Relaxed structures: ZrSiO4

In ZrSiO4, a fraction x of the Zr atoms was replaced by Ti. Every composition used one cell of 12 atoms with 2 of these sites, and the atoms and the lattice relaxed.

ZrSiO4 (P321), relaxed in PBE (VASP):
{"group": "P321", "cell": {"a": 5.362, "c": 9.99}, "sites": [["O", "2d", "1/3", "2/3", 0.2846], ["O", "3e", 0, 0.3467, 0], ["O", "3f", 0, 0.5001, 0.5], ["Si", "2d", "1/3", "2/3", 0.4475], ["Zr", "2d", "1/3", "2/3", 0.0866]]}

ZrSiO4 (P321), relaxed in LAK (VASP):
{"group": "P321", "cell": {"a": 5.3, "c": 9.974}, "sites": [["O", "2d", "1/3", "2/3", 0.2859], ["O", "3e", 0, 0.3401, 0], ["O", "3f", 0, 0.5002, 0.5], ["Si", "2d", "1/3", "2/3", 0.4476], ["Zr", "2d", "1/3", "2/3", 0.0875]]}

ZrSiO4 (P321), relaxed in RPBE (SIESTA):
{"group": "P321", "cell": {"a": 5.408, "c": 10.033}, "sites": [["O", "2d", "1/3", "2/3", 0.2834], ["O", "3e", 0, 0.3479, 0], ["O", "3f", 0, 0.5001, 0.5], ["Si", "2d", "1/3", "2/3", 0.4465], ["Zr", "2d", "1/3", "2/3", 0.0857]]}

ZrTiSi2O8 (P3), relaxed in PBE (VASP):
{"group": "P3", "cell": {"a": 5.343, "c": 9.632}, "sites": [["O", "1a", 0, 0, 0.7276], ["O", "1c", "2/3", "1/3", 0.2803], ["O", "3d", 0.3174, 0.0152, 0.9931], ["O", "3d", 0.3332, 0.1666, 0.5039], ["Si", "1a", 0, 0, 0.5586], ["Si", "1c", "2/3", "1/3", 0.4495], ["Ti", "1a", 0, 0, 0.9171], ["Zr", "1c", "2/3", "1/3", 0.076]]}

ZrTiSi2O8 (P3), relaxed in LAK (VASP):
{"group": "P3", "cell": {"a": 5.284, "c": 9.626}, "sites": [["O", "1a", 0, 0, 0.7255], ["O", "1c", "2/3", "1/3", 0.2822], ["O", "3d", 0.3175, 0.008, 0.9934], ["O", "3d", 0.3333, 0.1678, 0.5039], ["Si", "1a", 0, 0, 0.5578], ["Si", "1c", "2/3", "1/3", 0.4499], ["Ti", "1a", 0, 0, 0.9154], ["Zr", "1c", "2/3", "1/3", 0.0775]]}

ZrTiSi2O8 (P3), relaxed in RPBE (SIESTA):
{"group": "P3", "cell": {"a": 5.387, "c": 9.67}, "sites": [["O", "1a", 0, 0, 0.7288], ["O", "1c", "2/3", "1/3", 0.279], ["O", "3d", 0.3172, 0.0162, 0.9932], ["O", "3d", 0.3332, 0.1651, 0.5038], ["Si", "1a", 0, 0, 0.5597], ["Si", "1c", "2/3", "1/3", 0.4484], ["Ti", "1a", 0, 0, 0.9181], ["Zr", "1c", "2/3", "1/3", 0.075]]}

TiSiO4 (P321), relaxed in PBE (VASP):
{"group": "P321", "cell": {"a": 5.327, "c": 9.327}, "sites": [["O", "2d", "1/3", "2/3", 0.2689], ["O", "3e", 0, 0.3739, 0], ["O", "3f", 0, 0.4996, 0.5], ["Si", "2d", "1/3", "2/3", 0.4437], ["Ti", "2d", "1/3", "2/3", 0.074]]}

TiSiO4 (P321), relaxed in RPBE (SIESTA):
{"group": "P321", "cell": {"a": 5.367, "c": 9.359}, "sites": [["O", "2d", "1/3", "2/3", 0.2675], ["O", "3e", 0, 0.3744, 0], ["O", "3f", 0, 0.4979, 0.5], ["Si", "2d", "1/3", "2/3", 0.4424], ["Ti", "2d", "1/3", "2/3", 0.0728]]}
